ZrSnPtSe3Te3 (Cm)

This crystal was modelled from HfPt2Se3Te3 (P3m1; itself made from PtSe2 by substitution) by replacing Hf by Zr, then replacing 50% of the Pt by Sn in an ordered pattern.

Structure relaxed by rVV10 in a DFT program. Relaxed separately: r2SCAN+D3(BJ).

Computing times, on virtual CPUs of a shared AMD EPYC server
Method | k-points | One run
rVV10 | 8×8×8 | 2.9 min on 8 CPUs
r2SCAN+D3(BJ) | 8×8×8 | 2.2 min on 8 CPUs
One run is the wall time to compute the 18-atom cell from scratch, at fixed geometry with those k-points, plus any analysis of its bands, orbitals and charges, which differs between methods.

The density of states is a broadened average over interpolated bands, and can be 20% or more from the value at the Fermi level itself. The geometry comes from the rVV10 functional, which tends to make lattice constants too large, by up to about 3%.

The crystal is monoclinic (Cm). Its primitive cell in fractional coordinates:
a, b, c = 3.975, 6.874, 18.573 Å; α, β, γ = 100.53°, 83.86°, 90°
Se 0.6166 0.0288 0.7669
Se 0.1139 0.578 0.7722
Se 0.0446 0.3097 0.9108
Se 0.5465 0.7645 0.9071
Se 0.9687 0.675 0.0626
Se 0.4657 0.2254 0.0686
Te 0.7873 0.8787 0.4255
Te 0.286 0.3793 0.4279
Te 0.2021 0.1125 0.5958
Te 0.6985 0.6544 0.603
Te 0.3879 0.9454 0.2242
Te 0.8866 0.4459 0.2268
Zr 0.337 0.6624 0.3259
Zr 0.837 0.1623 0.3261
Sn 0.0058 0.9956 0.9883
Sn 0.6532 0.3444 0.6936
Pt 0.5066 0.4943 0.9868
Pt 0.1561 0.8432 0.6879

Property | Method and value
Formation energy (eV/atom) | rVV10 gives −0.471, r2SCAN+D3(BJ) gives −0.604
Volume per atom (Å³) | rVV10 gives 27.56, r2SCAN+D3(BJ) gives 26.82
Density of states within 0.4 eV of E_F (states/eV per atom) | rVV10 gives 0.30, r2SCAN+D3(BJ) gives 0.19

It has no band gap in rVV10, and the states at the Fermi level are mainly Te p, Zr d and Se p.

Its rVV10 energy of mixing from ZrPt2Se3Te3 and ZrSn2Se3Te3 in the P3m1 structure is −6 meV/atom.